Orthorhombic KScTi2O6 from first principles

This crystal was modelled from KScHf2O6 (Imm2; itself made from SrSnO3 by substitution) by replacing Hf by Ti.

How was it computed?
HSE06: hybrid DFT (our DFT code), gave the structure
r2SCAN: meta-GGA DFT (our DFT code), relaxed for itself
PBEsol+U: local-orbital DFT (SIESTA; U = 2.5 eV on Ti 3d), at the HSE06 geometry

Computing times, on virtual CPUs of a shared AMD EPYC server
Method | k-points | One run
HSE06 (our DFT code) | 6×6×6 | 2.1 min on 2 CPUs
HSE06 (VASP) | 3×3×3 | not given
r2SCAN (our DFT code) | 6×6×6 | 53 s on 1 CPU
PBEsol+U (SIESTA) | 6×6×6 | not given
revTPSS (VASP) | 6×6×6 | not given
r2SCAN-L (VASP) | 6×6×6 | not given
DD-r2SCANH (our DFT code) | 3×3×3 | 51 s on 1 CPU
HSE06+BSE (VASP) | 6×6×6 | not given
One run is the wall time to compute the 10-atom cell from scratch, at fixed geometry with those k-points, plus any analysis of its bands, orbitals and charges, which differs between methods. One run of DD-r2SCANH (our DFT code) leaves out the run for its permittivity. Semilocal runs correct the energies, forces and stresses of HSE06 (VASP) for a coarse k-mesh, and a single run's time leaves them out. The time of a method with +BSE in its name includes its semilocal bands and screening, but not the run whose gap it borrows.

A machine-learned potential finds that this structure, once disturbed, distorts and gains at least 21 meV per atom.

Where are the atoms?
The crystal is orthorhombic (Imm2). Its primitive cell in POSCAR format:
KScTi2O6
1.0
-2.751 3.7494 2.6702
2.751 -3.7494 2.6702
2.751 3.7494 -2.6702
O K Sc Ti
6 1 1 2
Direct
0.4114 0.9923 0.9727
0.0196 0.4388 0.0273
0.0196 0.9923 0.5808
0.4114 0.4388 0.4192
0.6462 0.6462 0
0.9443 0.4443 0.5
0.4964 0.9964 0.5
0.0389 0.0389 0
0.2515 0.5061 0.7455
0.7606 0.5061 0.2545

What does the calculation predict?
Band gap (eV): HSE06 gives 3.85, r2SCAN gives 2.70, PBEsol+U gives 2.65
Formation energy (eV/atom): HSE06 gives −3.034, r2SCAN gives −3.186
Volume per atom (Å³): HSE06 gives 11.02, r2SCAN gives 11.11
Harmonic-mean hole mass (m_e): r2SCAN gives 1.03

In HSE06 the gap is indirect; the valence edge is mainly O p. Excitons were added by the Bethe-Salpeter equation (HSE06+BSE, in VASP), on r2SCAN bands moved rigidly to the gap of HSE06. In tests, such excitons' binding energies lay 10 to 90% above those of published calculations. The ions are held still. In a polar crystal their screening weakens the real binding, at times severalfold if it is well under 1 eV. The equation's k-mesh and limited bands can put its refractive index 5% off, or 10% near the absorption edge. HSE06's gap is often 1 to 3 eV too narrow in a wide-gap crystal, and about 1 eV in a thin film, which puts the excitons too low by as much, and an index up to 15% too high. In HSE06+BSE, the lowest direct exciton's binding energy is 0.47 eV, the lowest bright exciton's energy is 3.51 eV and the mean refractive index at 589 nm is 2.52. The binding energy counts from the smallest direct gap, and that exciton is dark or weak.

What is known of its stability?
At 0 K, PBEsol in our DFT code finds it unstable, with imaginary vibration at the zone centre (down to 152i cm⁻¹).